Relaxed structures: Cd3HgS2Se2

In Cd3HgS2Se2, one Hg atom in 4 was replaced by Al or Ga. All runs used one cell of 32 atoms, in which the atoms and the lattice relaxed.

Cd3HgS2Se2 (Pm), relaxed in PBE (VASP):
{"group": "Pm", "cell": {"a": 7.028, "b": 4.305, "c": 7.45, "beta": 90.01}, "sites": [["Cd", "1a", 0.5094, 0, 0.3326], ["Cd", "1a", 0.9899, 0, 0.6658], ["Cd", "1b", 0.9887, 0.5, 0.1679], ["Hg", "1b", 0.5082, 0.5, 0.8335], ["S", "1a", 0.6236, 0, 0.6643], ["S", "1b", 0.6225, 0.5, 0.1692], ["Se", "1a", 0.1266, 0, 0.3329], ["Se", "1b", 0.123, 0.5, 0.8338]]}

Al substituting for Hg in Cd3HgS2Se2 (Pm), 1 in 4, relaxed in PBE (VASP):
32
Lattice="-7.0018 0 7.4156 6.9994 0 7.4133 -7.0006 8.6246 0.0011" pbc="T T T"
Se -6.189 6.44 1.254
Cd 0.002 0.009 2.497
S -2.57 4.308 2.552
Cd 3.564 0.09 4.902
Se -6.135 4.321 4.913
Se 0.874 0.035 4.993
Cd -3.452 4.333 4.991
Se 0.874 4.278 4.993
Cd -10.453 8.604 4.992
S -9.655 6.409 6.084
S -2.654 6.528 6.083
Cd -6.998 2.156 6.172
Cd -7.089 6.462 6.166
Cd -0.088 6.475 6.165
Cd -0.129 2.156 6.253
S -2.752 2.156 6.435
Hg -10.477 6.347 8.579
Hg -3.476 6.59 8.578
Se -5.901 2.156 8.656
Al -3.424 2.156 8.67
Se 0.927 2.156 8.668
Hg 3.661 2.156 8.695
Se -6.191 6.497 8.668
S -2.758 0.23 9.747
S -2.758 4.082 9.747
Cd -0.156 0.061 9.854
Cd -7 4.304 9.913
Cd -0.156 4.252 9.854
S 4.43 0.005 9.965
Cd -3.437 4.222 12.318
Se -6.136 8.616 12.327
S -2.566 2.156 13.595

Ga substituting for Hg in Cd3HgS2Se2 (Pm), 1 in 4, relaxed in PBE (VASP):
32
Lattice="-7.0015 0 7.4236 7.0018 0 7.4238 -7.0017 8.6285 -0.0001" pbc="T T T"
Se -6.179 6.446 1.249
Cd -0.009 0 2.499
S -2.582 4.31 2.546
Cd 3.567 0.073 4.919
Se -6.134 4.324 4.922
Se 0.875 0.03 4.993
Cd -3.45 4.33 4.991
Se 0.875 4.284 4.993
Cd -10.451 8.612 4.991
S -9.656 6.423 6.102
S -2.654 6.519 6.102
Cd -7.01 2.157 6.171
Cd -0.122 2.157 6.25
Cd -7.088 6.467 6.174
Cd -0.086 6.476 6.174
S -2.74 2.157 6.399
Hg -10.46 6.374 8.604
Hg -3.459 6.568 8.604
Se -5.943 2.157 8.664
Ga -3.433 2.157 8.682
Se 0.921 2.157 8.675
Hg 3.658 2.157 8.698
Se -6.179 6.497 8.673
S -2.745 0.187 9.779
S -2.745 4.127 9.779
Cd -0.14 0.051 9.869
Cd -7.011 4.314 9.923
Cd -0.14 4.263 9.869
S 4.42 0.005 9.97
Cd -3.434 4.241 12.343
Se -6.134 8.619 12.346
S -2.578 2.157 13.605
